Relaxed structures: SnGe4SiN8

Shear strain was applied to SnGe4SiN8 between [100] and [010]. The strain is the decrease of the right angle between them, in hundredths of a radian. Indices refer to the conventional cell of the ordered crystal (Pm). Only the atoms relaxed in the strained cells.

SnGe4SiN8 (Pm), +1.8% shear strain between [100] and [010], relaxed in r2SCAN (VASP):
14
Lattice="4.0558 0.0365 7.0736 0.0279 3.1086 0 -8.1009 -0.073 -0.0013" pbc="T T T"
N -5.522 3.027 0.041
Sn -5.484 1.47 1.214
Si -2.314 1.548 1.658
N -1.532 -0.012 2.081
N 1 1.537 2.413
N -3.881 1.554 2.41
Ge 0.182 3.098 2.901
Ge -4.25 1.531 4.216
N 0.052 3.102 4.734
N -5.141 -0.02 4.755
N -2.543 1.528 4.879
Ge -1.668 3.075 5.339
Ge 1.469 0.034 5.901
N 1.526 1.587 6.965

SnGe4SiN8 (Pm), +1.8% shear strain between [100] and [010], relaxed in PBEsol (VASP):
14
Lattice="4.0602 0.0365 7.0627 0.028 3.1072 0 -8.1116 -0.073 -0.0001" pbc="T T T"
N -5.452 3.025 0.026
Sn -5.476 1.47 1.203
Si -2.32 1.547 1.669
N -1.535 -0.012 2.094
N 1.003 1.537 2.38
N -3.892 1.555 2.421
Ge 0.192 3.098 2.883
Ge -4.278 1.529 4.222
N 0.048 3.102 4.713
N -5.171 -0.021 4.753
N -2.568 1.527 4.891
Ge -1.675 3.074 5.318
Ge 1.449 0.033 5.903
N 1.525 1.585 6.962

SnGe4SiN8 (Pm), +3.6% shear strain between [100] and [010], relaxed in r2SCAN (VASP):
14
Lattice="4.0558 0.0731 7.0736 0.0559 3.1086 0 -8.1009 -0.146 -0.0013" pbc="T T T"
N -5.486 2.948 0.039
Sn -5.467 1.389 1.213
Si -2.302 1.541 1.659
N -1.535 -0.026 2.084
N 1.01 1.519 2.404
N -3.871 1.553 2.411
Ge 0.209 3.087 2.898
Ge -4.237 1.507 4.219
N 0.082 3.095 4.732
N -5.141 -0.04 4.758
N -2.53 1.503 4.881
Ge -1.638 3.044 5.339
Ge 1.468 0.066 5.903
N 1.542 1.618 6.966

SnGe4SiN8 (Pm), +3.6% shear strain between [100] and [010], relaxed in PBEsol (VASP):
14
Lattice="4.0602 0.0731 7.0627 0.0559 3.1072 0 -8.1116 -0.146 -0.0001" pbc="T T T"
N -5.473 2.942 0.027
Sn -5.464 1.384 1.203
Si -2.304 1.542 1.671
N -1.532 -0.024 2.094
N 1.024 1.519 2.393
N -3.881 1.559 2.415
Ge 0.223 3.087 2.888
Ge -4.259 1.504 4.219
N 0.08 3.096 4.72
N -5.162 -0.041 4.758
N -2.543 1.5 4.868
Ge -1.645 3.04 5.315
Ge 1.456 0.067 5.902
N 1.539 1.618 6.964

SnGe4SiN8 (Pm), +5.4% shear strain between [100] and [010], relaxed in r2SCAN (VASP):
14
Lattice="4.0558 0.1096 7.0736 0.0838 3.1086 0 -8.1009 -0.2191 -0.0013" pbc="T T T"
N -5.513 2.863 0.04
Sn -5.456 1.3 1.214
Si -2.286 1.536 1.661
N -1.533 -0.036 2.086
N 1.03 1.503 2.418
N -3.862 1.555 2.404
Ge 0.24 3.078 2.904
Ge -4.217 1.482 4.215
N 0.116 3.089 4.74
N -5.131 -0.06 4.763
N -2.503 1.474 4.856
Ge -1.608 3.009 5.335
Ge 1.478 0.102 5.903
N 1.558 1.653 6.968

SnGe4SiN8 (Pm), +5.4% shear strain between [100] and [010], relaxed in PBEsol (VASP):
14
Lattice="4.0602 0.1096 7.0627 0.0839 3.1072 0 -8.1116 -0.219 -0.0001" pbc="T T T"
N -5.514 2.854 0.03
Sn -5.45 1.292 1.203
Si -2.286 1.538 1.673
N -1.529 -0.035 2.095
N 1.047 1.502 2.41
N -3.872 1.566 2.406
Ge 0.255 3.078 2.895
Ge -4.239 1.482 4.215
N 0.114 3.089 4.729
N -5.149 -0.059 4.765
N -2.514 1.471 4.838
Ge -1.615 3.004 5.312
Ge 1.466 0.104 5.902
N 1.553 1.654 6.966
